Relaxed structures: SrCaSi

Films of SrCaSi with (001) faces were cut to different thicknesses. Each has the bulk's composition, and bare surfaces. The in-plane lattice was held at the bulk's, and all atoms relaxed.

SrCaSi (Pnma), relaxed in PBEsol (VASP):
{"group": "Pnma", "cell": {"a": 7.979, "b": 4.891, "c": 9.016}, "sites": [["Ca", "4c", 0.1489, 0.25, 0.9259], ["Si", "4c", 0.2325, 0.75, 0.1056], ["Sr", "4c", 0.0218, 0.25, 0.3198]]}

The (001) surface of SrCaSi (Pnma), 4.5 Å film, relaxed in PBEsol (VASP):
6
Lattice="7.9786 0 0 0 4.8908 0 0 0 16.2492" pbc="T T F"
Sr 7.268 1.223 6.774
Ca 3.302 3.668 6.978
Si 2.037 1.223 8.08
Si 5.942 3.668 8.169
Ca 4.676 1.223 9.271
Sr 0.71 3.668 9.475

The (001) surface of SrCaSi (Pnma), 9.0 Å film, relaxed in PBEsol (VASP):
12
Lattice="7.9786 0 0 0 4.8908 0 0 0 20.7572" pbc="T T F"
Sr 7.713 1.223 6.591
Ca 3.034 3.668 7.342
Si 5.974 3.668 7.433
Si 2.083 1.223 8.881
Ca 5.138 1.223 8.864
Sr 7.972 3.668 9.743
Sr 3.982 3.668 11.014
Ca 1.149 1.223 11.893
Si 6.073 1.223 11.876
Si 1.985 3.668 13.324
Ca 7.023 3.668 13.416
Sr 3.724 1.223 14.166

The (001) surface of SrCaSi (Pnma), 13.5 Å film, relaxed in PBEsol (VASP):
18
Lattice="7.9786 0 0 0 4.8908 0 0 0 25.2652" pbc="T T F"
Sr 7.703 1.223 6.59
Ca 2.999 3.668 7.365
Si 5.95 3.668 7.388
Ca 5.118 1.223 8.836
Si 2.075 1.223 8.938
Sr 7.881 3.668 9.768
Sr 3.869 3.668 11.013
Si 6.108 1.223 11.744
Ca 1.186 1.223 11.932
Ca 6.793 3.668 13.334
Si 1.87 3.668 13.521
Sr 4.11 1.223 14.252
Sr 0.098 1.223 15.497
Si 5.904 3.668 16.327
Ca 2.86 3.668 16.429
Si 2.028 1.223 17.877
Ca 4.979 1.223 17.9
Sr 0.275 3.668 18.675

The (001) surface of SrCaSi (Pnma), 18.0 Å film, relaxed in PBEsol (VASP):
24
Lattice="7.9786 0 0 0 4.8908 0 0 0 29.7732" pbc="T T F"
Sr 7.718 1.223 6.587
Ca 3.011 3.668 7.372
Si 5.963 3.668 7.38
Ca 5.131 1.223 8.831
Si 2.088 1.223 8.949
Sr 7.887 3.668 9.765
Sr 3.881 3.668 11.022
Si 6.125 1.223 11.728
Ca 1.202 1.223 11.942
Ca 6.804 3.668 13.32
Si 1.873 3.668 13.553
Sr 4.167 1.223 14.272
Sr 0.178 1.223 15.501
Si 5.862 3.668 16.22
Ca 2.815 3.668 16.454
Ca 5.191 1.223 17.831
Si 2.136 1.223 18.045
Sr 7.87 3.668 18.751
Sr 3.898 3.668 20.008
Si 6.078 1.223 20.824
Ca 1.141 1.223 20.942
Si 1.973 3.668 22.394
Ca 7 3.668 22.401
Sr 3.728 1.223 23.186
